Computed properties of NbTiCo10 (R-3)

This crystal was built from TaMoCo10 (R-3; itself made from MoAl5 by substitution) by replacing Ta by Nb, then replacing Mo by Ti.

How was it computed?
PBEsol: plane-wave DFT (GPAW), gave the structure
SevenNet-l3i5: machine-learned potential, relaxed for itself

Computing times, on virtual CPUs of a shared Intel Xeon server
Method | k-points | One run
PBEsol (GPAW) | 8×8×8 | 26 min on 8 CPUs
r2SCAN (VASP) | 8×8×8 | not given
SevenNet-l3i5 | n/a | under 1 s on 1 CPU
PBEsol+DMFT (w2dynamics) | 10×10×10 | not given
One run is the wall time to compute the 12-atom cell from scratch, at fixed geometry with those k-points, plus any analysis of its bands, orbitals and charges, which differs between methods. DMFT's k-points and times are for primitive cells, which can have fewer atoms, and one run covers its bands and all the iterations of its loop.

The density of states is a broadened average over interpolated bands, and can be 20% or more from the value at the Fermi level itself. The spins were started parallel, and another order may lie lower. The k-mesh alone can make changes of about 3% in the density of states, so its trend here is hardly resolved.

Where are the atoms?
The crystal is trigonal (R-3). Its primitive cell in POSCAR format:
NbTiCo10
1.0
-4.3659 0 0
2.183 -3.781 0
2.183 1.2603 8.1359
Co Ti Nb
10 1 1
Direct
0.3269 0.6634 0.9903
0.1781 0.9254 0.7477
0.8219 0.0746 0.2523
0.673 0.8365 0.5095
0.1776 0.7473 0.2523
0.6731 0.3366 0.0097
0.8224 0.2527 0.7477
0.327 0.1635 0.4905
0.505 0.4304 0.2523
0.495 0.5696 0.7477
0 0.5 0.5
0 0 0

What does the calculation predict?
Property | PBEsol | SevenNet-l3i5
Formation energy (eV/atom) | −0.066 | −0.094
Spin moment per atom (μB) | 0.87 | n/a
Volume per atom (Å³) | 11.19 | 11.81
Bulk modulus (GPa) | n/a | 157
Density of states within 0.4 eV of E_F (states/eV per atom) | 1.23 | n/a

It has no band gap in PBEsol, and the states at the Fermi level are mainly Co d. Dynamical mean-field theory (PBEsol+DMFT in w2dynamics; U = 7.3 eV and J = 0.88 eV on Co d; U = 3 eV and J = 0.48 eV on Nb d; U = 3.7 eV and J = 0.57 eV on Ti d) describes the paramagnet at 600 K. Such results depend on U and J. The paramagnet is a Fermi liquid. It has a mass enhancement of 1.7 and no large unscreened d moment.

What is known of its stability?
At 0 K, SevenNet-l3i5 finds no imaginary vibration in a supercell of 48 atoms.